Relaxed structures: Ir7Sn

A uniaxial stress strained Ir7Sn along [110]. Positive strain is tensile. The atoms and the rest of the lattice relaxed, so that the only stress is the imposed one.

Ir7Sn (Fm-3m), relaxed in revTPSS (VASP):
{"group": "Fm-3m", "cell": {"a": 7.767}, "sites": [["Ir", "4a", 0, 0, 0], ["Ir", "24d", 0, 0.25, 0.25], ["Sn", "4b", 0, 0, 0.5]]}

Ir7Sn (Fm-3m), +0.8% uniaxial strain along [110], relaxed in r2SCAN (VASP):
{"group": "Immm", "cell": {"a": 5.516, "b": 5.564, "c": 7.778}, "sites": [["Ir", "2a", 0, 0, 0], ["Ir", "2b", 0, 0.5, 0.5], ["Ir", "2d", 0, 0.5, 0], ["Ir", "8k", 0.25, 0.25, 0.25], ["Sn", "2c", 0, 0, 0.5]]}

Ir7Sn (Fm-3m), +0.8% uniaxial strain along [110], relaxed in PBEsol (VASP):
{"group": "Immm", "cell": {"a": 5.489, "b": 5.536, "c": 7.74}, "sites": [["Ir", "2a", 0, 0, 0], ["Ir", "2b", 0, 0.5, 0.5], ["Ir", "2d", 0, 0.5, 0], ["Ir", "8k", 0.25, 0.25, 0.25], ["Sn", "2c", 0, 0, 0.5]]}

Ir7Sn (Fm-3m), +1.6% uniaxial strain along [110], relaxed in r2SCAN (VASP):
{"group": "Immm", "cell": {"a": 5.511, "b": 5.608, "c": 7.752}, "sites": [["Ir", "2a", 0, 0, 0], ["Ir", "2b", 0, 0.5, 0.5], ["Ir", "2d", 0, 0.5, 0], ["Ir", "8k", 0.25, 0.25, 0.25], ["Sn", "2c", 0, 0, 0.5]]}

Ir7Sn (Fm-3m), +1.6% uniaxial strain along [110], relaxed in PBEsol (VASP):
{"group": "Immm", "cell": {"a": 5.485, "b": 5.58, "c": 7.713}, "sites": [["Ir", "2a", 0, 0, 0], ["Ir", "2b", 0, 0.5, 0.5], ["Ir", "2d", 0, 0.5, 0], ["Ir", "8k", 0.25, 0.25, 0.25], ["Sn", "2c", 0, 0, 0.5]]}

Ir7Sn (Fm-3m), +2.4% uniaxial strain along [110], relaxed in r2SCAN (VASP):
{"group": "Immm", "cell": {"a": 5.506, "b": 5.652, "c": 7.727}, "sites": [["Ir", "2a", 0, 0, 0], ["Ir", "2b", 0, 0.5, 0.5], ["Ir", "2d", 0, 0.5, 0], ["Ir", "8k", 0.25, 0.25, 0.25], ["Sn", "2c", 0, 0, 0.5]]}

Ir7Sn (Fm-3m), +2.4% uniaxial strain along [110], relaxed in PBEsol (VASP):
{"group": "Immm", "cell": {"a": 5.48, "b": 5.624, "c": 7.687}, "sites": [["Ir", "2a", 0, 0, 0], ["Ir", "2b", 0, 0.5, 0.5], ["Ir", "2d", 0, 0.5, 0], ["Ir", "8k", 0.25, 0.25, 0.25], ["Sn", "2c", 0, 0, 0.5]]}

Ir7Sn (Fm-3m), +2.4% uniaxial strain along [110], relaxed in revTPSS (VASP):
{"group": "Immm", "cell": {"a": 5.481, "b": 5.624, "c": 7.686}, "sites": [["Ir", "2a", 0, 0, 0], ["Ir", "2b", 0, 0.5, 0.5], ["Ir", "2d", 0, 0.5, 0], ["Ir", "8k", 0.25, 0.25, 0.25], ["Sn", "2c", 0, 0, 0.5]]}

Ir7Sn (Fm-3m), +2.4% uniaxial strain along [110], other dimensions held, relaxed in r2SCAN (VASP):
{"group": "Immm", "cell": {"a": 5.519, "b": 5.652, "c": 7.806}, "sites": [["Ir", "2a", 0, 0, 0], ["Ir", "2b", 0, 0.5, 0.5], ["Ir", "2d", 0, 0.5, 0], ["Ir", "8k", 0.25, 0.25, 0.25], ["Sn", "2c", 0, 0, 0.5]]}

Ir7Sn (Fm-3m), +2.4% uniaxial strain along [110], other dimensions held, relaxed in PBEsol (VASP):
{"group": "Immm", "cell": {"a": 5.492, "b": 5.624, "c": 7.767}, "sites": [["Ir", "2a", 0, 0, 0], ["Ir", "2b", 0, 0.5, 0.5], ["Ir", "2d", 0, 0.5, 0], ["Ir", "8k", 0.25, 0.25, 0.25], ["Sn", "2c", 0, 0, 0.5]]}
